Sc3NiCu2 (Cmmm)

The starting structure is a calculated one from the Alexandria database (agm005712959).

How was it computed?
r2SCAN: meta-GGA DFT, gave the structure
HSE06: hybrid DFT, relaxed for itself
PBEsol: plane-wave DFT, relaxed for itself

Computing times, on virtual CPUs of a shared AMD EPYC server
Method | k-points | One run
r2SCAN | 10×10×13 | 2 min on 1 CPU
PBEsol | 10×10×13 | 67 s on 1 CPU
r2SCAN+rVV10 | 10×10×13 | 66 s on 1 CPU
HSE06 | 8×8×11 | 76 s on 8 CPUs
One run is the wall time to compute the 6-atom cell from scratch, at fixed geometry with those k-points, plus any analysis of its bands, orbitals and charges, which differs between methods.

The properties listed below are for a state with no moment on Ni. HSE06 tends to make a metal's bands too wide and its moments too large, so a GGA is often nearer to measurement. The density of states is a broadened average over interpolated bands, and can be 20% or more from the value at the Fermi level itself. The k-mesh alone can make changes of about 3% in the density of states, so its trend here is hardly resolved.

Where are the atoms?
{"space_group": "Cmmm (No. 65)", "abc_angstrom": [4.542, 13.572, 3.208], "angles": [90, 90, 90], "sites": [["Sc", "2a", 0, 0, 0], ["Sc", "4i", 0, 0.3376, 0], ["Ni", "2c", 0, 0.5, 0.5], ["Cu", "4j", 0, 0.1665, 0.5]]}

What is known of its stability?
At 0 K, r2SCAN finds no imaginary vibration at the zone centre.

What does the calculation predict?
Property | Method and value
Formation energy (eV/atom) | r2SCAN gives −0.353, HSE06 gives −0.355, PBEsol gives −0.347
Volume per atom (Å³) | r2SCAN gives 16.48, HSE06 gives 16.81, PBEsol gives 16.08
Bulk modulus (GPa) | HSE06 gives 96, PBEsol gives 105
Density of states at E_F (states/eV per atom) | r2SCAN gives 0.64, HSE06 gives 0.50, PBEsol gives 0.69
Shear modulus (GPa) | HSE06 gives 45, PBEsol gives 47
Debye temperature from elasticity (K) | HSE06 gives 380, PBEsol gives 383

It has no band gap in r2SCAN. It has none in HSE06 either.